Pt2Ag5Au5 (Pmma)

Pt2Ag5Au5 was derived from PtAg5 (P4/mmm) by making a 2 + 2 superlattice of Ag and Au (110) planes ({100} on the underlying cubic axes).

Method
Structure relaxed by r2SCAN in the program VASP. Relaxed separately: PBEsol (Quantum ESPRESSO) and the machine-learned potential PET-MAD-S 1.6.

Computing times, on virtual CPUs of a shared AMD EPYC server
Method | k-points | One run
r2SCAN (VASP) | 9×4×3 | not given
PBEsol (Quantum ESPRESSO) | 9×4×3 | 15 min on 16 CPUs
PET-MAD-S 1.6 | n/a | under 1 s on 1 CPU
One run is the wall time to compute the 24-atom cell from scratch, at fixed geometry with those k-points, plus any analysis of its bands, orbitals and charges, which differs between methods.

The density of states is a broadened average over interpolated bands, and can be 20% or more from the value at the Fermi level itself.

Properties
Property | Method and value
Formation energy (eV/atom) | r2SCAN gives −0.027, PBEsol gives −0.012, PET-MAD-S 1.6 gives −0.012
Volume per atom (Å³) | r2SCAN gives 17.00, PBEsol gives 16.42, PET-MAD-S 1.6 gives 17.19
Bulk modulus (GPa) | PET-MAD-S 1.6 gives 117
Density of states within 0.4 eV of E_F (states/eV per atom) | r2SCAN gives 0.34, PBEsol gives 0.38

It has no band gap in r2SCAN.

Stability
At 0 K, PET-MAD-S 1.6 finds no imaginary vibration in a supercell of 48 atoms.

Structure
{"space_group": "Pmma (No. 51)", "abc_angstrom": [4.039, 12.272, 8.23], "angles": [90, 90, 90], "sites": [["Au", "2f", 0.75, 0.5, 0.126], ["Ag", "2f", 0.25, 0.5, 0.3747], ["Au", "4k", 0.25, 0.3288, 0.1269], ["Ag", "4k", 0.25, 0.3312, 0.6245], ["Au", "4k", 0.75, 0.1601, 0.1279], ["Ag", "4k", 0.25, 0.1624, 0.3772], ["Pt", "2e", 0.25, 0, 0.127], ["Pt", "2e", 0.25, 0, 0.6229]]}